Relaxed structures: TiNi3Al2

In TiNi3Al2, every Ni atom was replaced by Co, Pd or Pt. Each began in the structure of TiNi3Al2, and the atoms and the lattice relaxed within its symmetry.

TiPd3Al2 (P-3m1), held on the lattice of TiNi3Al2, relaxed in PBEsol (VASP):
{"group": "P-3m1", "cell": {"a": 4.095, "c": 5.021}, "sites": [["Al", "2d", "1/3", "2/3", 0.1607], ["Pd", "1a", 0, 0, 0], ["Pd", "2d", "1/3", "2/3", 0.6627], ["Ti", "1b", 0, 0, 0.5]]}
